Relaxed structures: MgZrPdZn

Films of MgZrPdZn with (110) faces were cut to different thicknesses. Each has the bulk's composition, and bare surfaces. The in-plane lattice was held at the bulk's, and all atoms relaxed.

The (110) surface of MgZrPdZn (F-43m), 4.6 Å film, relaxed in r2SCAN:
8
Lattice="6.5166 0 0 0 4.608 0 0 0 15.2883" pbc="T T F"
Mg 3.316 2.304 6.353
Zn 1.51 0 6.499
Zr 6.483 2.304 6.595
Pd 4.982 0 6.779
Pd 1.724 2.304 8.51
Zr 3.225 0 8.693
Zn 4.769 2.304 8.79
Mg 0.058 0 8.935

The (110) surface of MgZrPdZn (F-43m), 4.6 Å film, relaxed in PBEsol:
8
Lattice="6.4722 0 0 0 4.5765 0 0 0 15.2883" pbc="T T F"
Mg 3.292 2.288 6.326
Zn 1.478 0 6.5
Zr 6.436 2.288 6.639
Pd 4.975 0 6.763
Pd 1.739 2.288 8.525
Zr 3.199 0 8.649
Zn 4.714 2.288 8.788
Mg 0.056 0 8.962

The (110) surface of MgZrPdZn (F-43m), 4.6 Å film, relaxed in r2SCAN+SOC:
8
Lattice="6.516 0 0 0 4.6075 0 0 0 15.2883" pbc="T T F"
Mg 3.317 2.304 6.353
Zn 1.511 0 6.502
Zr 6.482 2.304 6.592
Pd 4.981 0 6.781
Pd 1.723 2.304 8.507
Zr 3.224 0 8.696
Zn 4.769 2.304 8.787
Mg 0.059 0 8.936

The (110) surface of MgZrPdZn (F-43m), 9.2 Å film, relaxed in r2SCAN:
16
Lattice="6.5166 0 0 0 4.608 0 0 0 19.8648" pbc="T T F"
Mg 3.293 2.304 6.417
Zn 1.554 0 6.497
Zr 6.505 2.304 6.453
Pd 4.961 0 6.736
Pd 1.589 2.304 8.644
Zn 4.909 2.304 8.69
Zr 3.245 0 8.781
Mg 0.012 0 8.876
Mg 3.27 2.304 10.989
Zr 6.503 2.304 11.084
Zn 1.651 0 11.175
Pd 4.847 0 11.221
Pd 1.702 2.304 13.129
Mg 0.035 0 13.448
Zr 3.247 0 13.412
Zn 4.812 2.304 13.368

The (110) surface of MgZrPdZn (F-43m), 9.2 Å film, relaxed in PBEsol:
16
Lattice="6.4722 0 0 0 4.5765 0 0 0 19.8648" pbc="T T F"
Mg 3.272 2.288 6.418
Zn 1.533 0 6.544
Zr 6.456 2.288 6.475
Pd 4.936 0 6.755
Pd 1.583 2.288 8.645
Zn 4.874 2.288 8.69
Zr 3.224 0 8.793
Mg 0.012 0 8.897
Mg 3.248 2.288 10.968
Zr 6.46 2.288 11.072
Zn 1.638 0 11.175
Pd 4.819 0 11.22
Pd 1.7 2.288 13.11
Zn 4.769 2.288 13.321
Mg 0.036 0 13.446
Zr 3.22 0 13.39

The (110) surface of MgZrPdZn (F-43m), 9.2 Å film, relaxed in r2SCAN+SOC:
16
Lattice="6.516 0 0 0 4.6075 0 0 0 19.8648" pbc="T T F"
Mg 3.293 2.304 6.416
Zn 1.553 0 6.498
Zr 6.504 2.304 6.452
Pd 4.96 0 6.736
Pd 1.588 2.304 8.642
Zn 4.909 2.304 8.689
Zr 3.244 0 8.781
Mg 0.012 0 8.876
Mg 3.27 2.304 10.989
Zr 6.502 2.304 11.084
Zn 1.651 0 11.176
Pd 4.846 0 11.223
Pd 1.702 2.304 13.129
Mg 0.035 0 13.449
Zr 3.246 0 13.413
Zn 4.811 2.304 13.367

The (110) surface of MgZrPdZn (F-43m), 13.7 Å film, relaxed in r2SCAN:
24
Lattice="6.5166 0 0 0 4.608 0 0 0 24.4414" pbc="T T F"
Mg 3.293 2.304 6.409
Zn 1.563 0 6.461
Zr 6.499 2.304 6.467
Pd 4.945 0 6.712
Pd 1.599 2.304 8.657
Zn 4.899 2.304 8.721
Mg 0.012 0 8.83
Zr 3.235 0 8.761
Zr 0.016 2.304 11.043
Mg 3.258 2.304 11.036
Zn 1.635 0 11.137
Pd 4.887 0 11.102
Pd 1.629 2.304 13.34
Zn 4.893 2.304 13.304
Mg 0 0 13.406
Zr 3.274 0 13.399
Mg 3.27 2.304 15.612
Zn 1.641 0 15.72
Zr 6.494 2.304 15.68
Pd 4.857 0 15.784
Pd 1.686 2.304 17.729
Mg 0.035 0 18.032
Zr 3.24 0 17.975
Zn 4.821 2.304 17.981

The (110) surface of MgZrPdZn (F-43m), 13.7 Å film, relaxed in PBEsol:
24
Lattice="6.4722 0 0 0 4.5765 0 0 0 24.4414" pbc="T T F"
Mg 3.274 2.288 6.423
Zn 1.542 0 6.518
Zr 6.448 2.288 6.508
Pd 4.921 0 6.742
Pd 1.598 2.288 8.676
Zn 4.858 2.288 8.74
Zr 3.214 0 8.785
Mg 0.013 0 8.864
Zr 0.016 2.288 11.045
Mg 3.235 2.288 11.041
Zn 1.628 0 11.15
Pd 4.85 0 11.114
Pd 1.614 2.288 13.327
Zn 4.864 2.288 13.292
Zr 3.252 0 13.396
Mg 6.471 0 13.4
Mg 3.249 2.288 15.578
Zn 1.622 0 15.702
Zr 6.451 2.288 15.656
Pd 4.834 0 15.766
Pd 1.685 2.288 17.699
Zr 3.212 0 17.933
Zn 4.778 2.288 17.923
Mg 0.037 0 18.018

The (110) surface of MgZrPdZn (F-43m), 13.7 Å film, relaxed in r2SCAN+SOC:
24
Lattice="6.516 0 0 0 4.6075 0 0 0 24.4414" pbc="T T F"
Mg 3.293 2.304 6.409
Zn 1.563 0 6.462
Zr 6.497 2.304 6.466
Pd 4.944 0 6.712
Pd 1.598 2.304 8.656
Zn 4.899 2.304 8.721
Mg 0.012 0 8.83
Zr 3.235 0 8.761
Zr 0.016 2.304 11.042
Mg 3.258 2.304 11.035
Zn 1.635 0 11.138
Pd 4.887 0 11.102
Pd 1.629 2.304 13.339
Zn 4.893 2.304 13.303
Mg 0 0 13.406
Zr 3.274 0 13.399
Mg 3.27 2.304 15.611
Zn 1.641 0 15.721
Zr 6.493 2.304 15.68
Pd 4.856 0 15.786
Pd 1.686 2.304 17.729
Mg 0.035 0 18.032
Zr 3.239 0 17.976
Zn 4.821 2.304 17.979

The (110) surface of MgZrPdZn (F-43m), 18.3 Å film, relaxed in r2SCAN:
32
Lattice="6.5166 0 0 0 4.608 0 0 0 29.018" pbc="T T F"
Zn 1.556 0 6.448
Mg 3.293 2.304 6.407
Zr 6.5 2.304 6.455
Pd 4.948 0 6.692
Pd 1.586 2.304 8.647
Zr 3.234 0 8.737
Zn 4.903 2.304 8.72
Mg 0.008 0 8.819
Zr 0.014 2.304 11.043
Mg 3.263 2.304 11.024
Zn 1.651 0 11.108
Pd 4.877 0 11.075
Pd 1.64 2.304 13.334
Zn 4.879 2.304 13.322
Zr 3.265 0 13.388
Mg 6.516 0 13.363
Zr 0.007 2.304 15.63
Zn 1.621 0 15.696
Pd 4.899 0 15.684
Mg 3.257 2.304 15.655
Pd 1.619 2.304 17.942
Zn 4.91 2.304 17.91
Mg 0.004 0 17.994
Zr 3.272 0 17.975
Mg 3.267 2.304 20.199
Zn 1.645 0 20.298
Zr 6.492 2.304 20.281
Pd 4.844 0 20.371
Pd 1.69 2.304 22.326
Mg 0.035 0 22.611
Zr 3.241 0 22.563
Zn 4.814 2.304 22.57

The (110) surface of MgZrPdZn (F-43m), 18.3 Å film, relaxed in PBEsol:
32
Lattice="6.4722 0 0 0 4.5765 0 0 0 29.018" pbc="T T F"
Mg 3.272 2.288 6.433
Zn 1.535 0 6.515
Zr 6.45 2.288 6.513
Pd 4.925 0 6.736
Pd 1.588 2.288 8.683
Zr 3.212 0 8.774
Zn 4.86 2.288 8.754
Mg 0.009 0 8.866
Mg 3.239 2.288 11.044
Zn 1.644 0 11.135
Pd 4.841 0 11.103
Zr 0.013 2.288 11.061
Pd 1.628 2.288 13.336
Zn 4.847 2.288 13.323
Mg 0 0 13.373
Zr 3.243 0 13.399
Zr 0.007 2.288 15.619
Mg 3.236 2.288 15.645
Zn 1.611 0 15.695
Pd 4.864 0 15.682
Pd 1.605 2.288 17.915
Zn 4.88 2.288 17.883
Mg 0.002 0 17.974
Zr 3.249 0 17.957
Mg 3.246 2.288 20.152
Zr 6.448 2.288 20.244
Zn 1.624 0 20.264
Pd 4.824 0 20.335
Pd 1.689 2.288 22.282
Zr 3.213 0 22.505
Zn 4.772 2.288 22.503
Mg 0.036 0 22.585

The (110) surface of MgZrPdZn (F-43m), 18.3 Å film, relaxed in r2SCAN+SOC:
32
Lattice="6.516 0 0 0 4.6075 0 0 0 29.018" pbc="T T F"
Zn 1.555 0 6.45
Mg 3.293 2.304 6.407
Zr 6.498 2.304 6.453
Pd 4.948 0 6.692
Pd 1.585 2.304 8.645
Zr 3.233 0 8.737
Zn 4.903 2.304 8.72
Mg 0.008 0 8.819
Zr 0.014 2.304 11.043
Mg 3.263 2.304 11.023
Zn 1.652 0 11.109
Pd 4.877 0 11.076
Pd 1.641 2.304 13.333
Zn 4.879 2.304 13.321
Zr 3.265 0 13.389
Mg 6.515 0 13.364
Zr 0.007 2.304 15.629
Zn 1.621 0 15.697
Pd 4.899 0 15.685
Mg 3.257 2.304 15.654
Pd 1.619 2.304 17.942
Zn 4.91 2.304 17.909
Mg 0.005 0 17.995
Zr 3.272 0 17.975
Mg 3.266 2.304 20.199
Zn 1.645 0 20.298
Zr 6.491 2.304 20.281
Pd 4.843 0 20.373
Pd 1.69 2.304 22.326
Mg 0.035 0 22.611
Zr 3.24 0 22.565
Zn 4.813 2.304 22.568
